Relaxed structures: Ag4Al7

One point defect at a time was put into Ag4Al7: Al-on-Ag antisite (site 3 of 4); Ag vacancy (site 4 of 4); N interstitial. The perfect cell has 33 atoms. Its lattice was held, and the atoms relaxed.

Ag4Al7 (P1), relaxed in r2SCAN:
33
Lattice="-1.5095 3.9759 6.3849 -5.6189 1.988 -6.3872 -7.1284 -5.9639 -0.0023" pbc="T T T"
Al -11.105 -1.985 -5.191
Al -6.699 0 -4.639
Ag -9.465 0.001 -3.94
Al -5 1.988 -3.448
Ag -7.654 -1.989 -2.878
Ag -7.654 1.987 -2.878
Al -10.475 -1.985 -2.246
Al -3.346 0.002 -2.244
Al -6.045 0.001 -1.717
Al -6.045 3.977 -1.717
Al -8.798 -3.978 -1.126
Al -8.798 -0.002 -1.126
Al -4.399 -1.989 -0.507
Al -11.527 -0.001 -0.51
Al -4.399 1.987 -0.507
Ag -7.119 -1.987 -0.012
Ag -7.119 1.989 -0.013
Ag -9.911 -1.991 0.587
Ag -2.782 -0.003 0.589
Ag -9.911 1.985 0.587
Al -5.486 0.003 1.196
Al -5.486 3.979 1.196
Al -8.209 -3.976 1.746
Al -8.209 0 1.746
Ag -10.975 0.001 2.445
Ag -3.846 1.989 2.448
Al -6.509 -1.988 2.937
Al -6.509 1.988 2.937
Ag -9.163 -1.989 3.507
Al -4.856 0.002 4.141
Al -7.554 0.001 4.668
Al -3.179 1.986 5.261
Ag -8.629 -1.987 6.372

Ag4Al7 (P1), relaxed in PBEsol:
33
Lattice="-1.4976 3.9637 6.3886 -5.5919 1.9819 -6.395 -7.0895 -5.9456 -0.0064" pbc="T T T"
Al -11.051 -1.979 -5.2
Al -6.696 -0.001 -4.658
Ag -9.411 0 -3.937
Al -4.974 1.982 -3.463
Ag -7.607 -1.983 -2.89
Ag -7.607 1.981 -2.89
Al -10.405 -1.979 -2.254
Al -3.316 0.003 -2.247
Al -6.012 0.001 -1.721
Al -6.012 3.965 -1.721
Al -8.738 -3.966 -1.136
Al -8.738 -0.002 -1.136
Al -4.366 -1.983 -0.487
Al -11.455 -0.001 -0.494
Al -4.366 1.98 -0.487
Ag -7.086 -1.98 -0.028
Ag -7.086 1.984 -0.028
Ag -9.863 -1.985 0.59
Ag -2.773 -0.003 0.597
Ag -9.863 1.979 0.59
Al -5.46 0.003 1.195
Al -5.46 3.966 1.195
Al -8.193 -3.964 1.731
Al -8.193 -0.001 1.731
Ag -10.909 0 2.451
Ag -3.819 1.982 2.458
Al -6.472 -1.982 2.925
Al -6.472 1.982 2.925
Ag -9.105 -1.983 3.499
Al -4.814 0.003 4.141
Al -7.509 0.001 4.668
Al -3.146 1.98 5.259
Ag -8.583 -1.98 6.36

A neutral Al-on-Ag antisite (site 3 of 4) in Ag4Al7 (P1), 33-atom cell, relaxed in r2SCAN:
33
Lattice="-1.5095 3.9759 6.3849 -5.6189 1.988 -6.3872 -7.1284 -5.9639 -0.0023" pbc="T T T"
Al -11.127 -1.992 -5.215
Al -6.701 0.025 -4.629
Ag -9.449 -0.033 -3.973
Al -4.996 1.996 -3.439
Ag -7.649 -2.002 -2.892
Ag -7.663 1.989 -2.866
Al -10.474 -1.996 -2.256
Al -3.344 0.018 -2.257
Al -6.044 -0.003 -1.704
Al -6.043 3.986 -1.709
Al -8.797 -3.977 -1.125
Al -8.797 -0.01 -1.128
Al -4.386 -1.994 -0.504
Al -11.51 0.005 -0.507
Al -4.417 1.987 -0.506
Ag -7.122 -1.987 -0.028
Ag -7.177 1.996 -0.004
Ag -7.126 5.958 0.002
Ag -9.913 -2 0.578
Ag -2.793 0.008 0.595
Al -9.888 1.985 0.626
Al -5.49 -0.002 1.197
Al -5.489 3.984 1.188
Al -8.205 -0.028 1.74
Al -8.214 -3.972 1.759
Ag -10.953 0.025 2.398
Ag -3.858 1.998 2.443
Al -6.498 -1.994 2.936
Al -6.51 1.987 2.93
Ag -9.166 -1.98 3.523
Al -4.834 -0.005 4.16
Al -7.535 -0.006 4.679
Al -3.183 1.998 5.267

A neutral Al-on-Ag antisite (site 3 of 4) in Ag4Al7 (P1), 33-atom cell, relaxed in PBEsol:
33
Lattice="-1.4976 3.9637 6.3886 -5.5919 1.9819 -6.395 -7.0895 -5.9456 -0.0064" pbc="T T T"
Al -11.084 -1.985 -5.23
Al -6.685 0.043 -4.639
Ag -9.395 -0.031 -3.975
Al -4.971 1.993 -3.454
Ag -7.605 -1.994 -2.899
Ag -7.623 1.986 -2.867
Al -10.404 -1.993 -2.272
Al -3.316 0.02 -2.266
Al -6.01 -0.001 -1.706
Al -6.011 3.969 -1.709
Al -8.738 -3.967 -1.131
Al -8.739 -0.014 -1.141
Al -4.355 -1.985 -0.492
Al -11.441 0.005 -0.502
Al -4.381 1.981 -0.486
Ag -7.086 -1.982 -0.047
Ag -7.144 1.988 -0.012
Ag -9.864 -1.988 0.578
Ag -2.781 0.006 0.607
Al -9.832 1.978 0.645
Al -5.459 -0.006 1.197
Al -5.458 3.976 1.185
Al -8.202 -3.959 1.746
Al -8.176 -0.049 1.733
Ag -10.885 0.021 2.404
Ag -3.833 1.995 2.445
Al -6.461 -1.993 2.927
Al -6.479 1.981 2.905
Ag -9.111 -1.98 3.522
Al -4.795 -0.001 4.151
Al -7.493 -0.005 4.675
Al -3.152 1.997 5.265
Ag -1.499 3.96 6.383

A neutral Ag vacancy (site 4 of 4) in Ag4Al7 (P1), 33-atom cell, relaxed in r2SCAN:
32
Lattice="-1.5095 3.9759 6.3849 -5.6189 1.988 -6.3872 -7.1284 -5.9639 -0.0023" pbc="T T T"
Al -11.084 -1.988 -5.172
Al -6.73 -0.054 -4.601
Ag -9.457 -0.049 -3.918
Al -4.951 1.989 -3.498
Ag -7.751 -2.137 -2.884
Ag -7.621 1.984 -2.875
Al -10.479 -2.05 -2.306
Al -3.345 0.059 -2.312
Al -6.066 3.99 -1.757
Al -6.056 -0.015 -1.725
Al -8.819 -3.991 -1.108
Al -8.794 -0.016 -1.115
Al -4.375 -1.971 -0.532
Al -11.525 -0.016 -0.545
Al -4.392 1.985 -0.523
Ag -7.09 -2.002 -0.017
Ag -14.214 -0.016 0.03
Ag -7.087 2.031 0.008
Ag -9.914 -1.916 0.613
Ag -2.771 -0.012 0.629
Ag -9.92 1.921 0.6
Al -5.466 -0.006 1.22
Al -5.457 3.991 1.221
Al -8.196 -0.001 1.735
Al -8.235 -3.92 1.751
Ag -3.829 2.03 2.453
Al -6.527 1.985 2.939
Al -6.53 -1.98 2.952
Ag -9.252 -1.852 3.511
Al -4.838 0.008 4.132
Al -7.555 0.004 4.653
Al -3.178 2.016 5.265

A neutral Ag vacancy (site 4 of 4) in Ag4Al7 (P1), 33-atom cell, relaxed in PBEsol:
32
Lattice="-1.4976 3.9637 6.3886 -5.5919 1.9819 -6.395 -7.0895 -5.9456 -0.0064" pbc="T T T"
Al -11.026 -1.978 -5.185
Al -6.727 -0.057 -4.619
Ag -9.407 -0.048 -3.908
Al -4.92 1.985 -3.525
Ag -7.701 -2.129 -2.892
Ag -7.569 1.981 -2.892
Al -10.408 -2.056 -2.32
Al -3.315 0.072 -2.328
Al -6.029 3.976 -1.76
Al -6.022 -0.008 -1.731
Al -8.758 -3.981 -1.122
Al -8.732 -0.021 -1.128
Al -4.34 -1.959 -0.511
Al -11.45 -0.019 -0.519
Al -4.355 1.974 -0.492
Ag -7.055 -1.996 -0.029
Ag -14.145 -0.015 0.008
Ag -7.056 2.026 -0.014
Ag -9.862 -1.919 0.616
Ag -2.764 -0.013 0.644
Ag -9.867 1.925 0.6
Al -5.449 -0.006 1.218
Al -5.43 3.974 1.218
Al -8.217 -3.908 1.736
Al -8.203 0 1.725
Ag -3.806 2.021 2.469
Al -6.495 -1.973 2.942
Al -6.493 1.977 2.93
Ag -9.191 -1.851 3.5
Al -4.795 0.007 4.135
Al -7.509 0 4.66
Al -3.146 2.019 5.261

A neutral N interstitial in Ag4Al7 (P1), 33-atom cell, relaxed in r2SCAN:
34
Lattice="-1.5095 3.9759 6.3849 -5.6189 1.988 -6.3872 -7.1284 -5.9639 -0.0023" pbc="T T T"
Al -10.895 -1.955 -5.493
Al -6.58 0.097 -4.595
N -12.285 -1.954 -4.282
Ag -9.397 -0.035 -3.865
Al -4.923 2.264 -3.416
Ag -7.516 -1.989 -2.955
Ag -7.58 2.015 -2.821
Al -3.283 0.064 -2.231
Al -10.263 -2.014 -2.054
Al -5.931 0.085 -1.755
Al -5.936 3.885 -1.419
Al -8.665 -4.034 -1.147
Al -8.695 0.079 -1.11
Al -4.32 -1.952 -0.59
Al -11.435 -0.016 -0.539
Al -4.269 1.954 -0.401
Ag -7.049 -1.873 -0.18
Ag -7.082 5.879 -0.087
Ag -6.992 1.897 0.109
Ag -9.815 -1.919 0.625
Ag -2.718 -0.098 0.615
Ag -9.76 2.042 0.617
Al -5.397 -0.15 1.279
Al -5.384 4.087 1.307
Al -8.426 -3.983 1.545
Al -8.096 -0.103 1.782
Ag -10.923 0.074 2.473
Ag -3.804 1.964 2.465
Al -6.414 2.002 2.925
Al -6.432 -2.242 3.019
Ag -9.13 -1.999 3.488
Al -4.787 -0.024 4.159
Al -7.459 -0.038 4.595
Al -3.114 1.966 5.224

A neutral N interstitial in Ag4Al7 (P1), 33-atom cell, relaxed in PBEsol:
34
Lattice="-1.4976 3.9637 6.3886 -5.5919 1.9819 -6.395 -7.0895 -5.9456 -0.0064" pbc="T T T"
Al -10.836 -1.958 -5.488
Al -6.584 0.081 -4.615
N -12.209 -1.953 -4.246
Ag -9.34 -0.025 -3.878
Al -4.898 2.211 -3.445
Ag -7.481 -1.985 -2.947
Ag -7.542 1.998 -2.835
Al -3.252 0.06 -2.235
Al -10.211 -2.008 -2.099
Al -5.904 0.074 -1.754
Al -5.913 3.889 -1.483
Al -8.608 -4.014 -1.141
Al -8.638 0.07 -1.122
Al -4.284 -1.945 -0.562
Al -11.362 -0.025 -0.537
Al -4.251 1.963 -0.403
Ag -7.01 -1.878 -0.168
Ag -7.039 5.86 -0.079
Ag -6.962 1.909 0.075
Ag -9.768 -1.924 0.62
Ag -2.708 -0.075 0.621
Ag -9.711 2.02 0.628
Al -5.37 -0.13 1.269
Al -5.358 4.059 1.284
Al -8.38 -3.965 1.565
Al -8.083 -0.089 1.763
Ag -10.849 0.055 2.475
Ag -3.775 1.966 2.484
Al -6.383 1.994 2.902
Al -6.392 -2.196 2.998
Ag -9.07 -1.985 3.496
Al -4.747 -0.019 4.16
Al -7.419 -0.029 4.602
Al -3.085 1.957 5.236
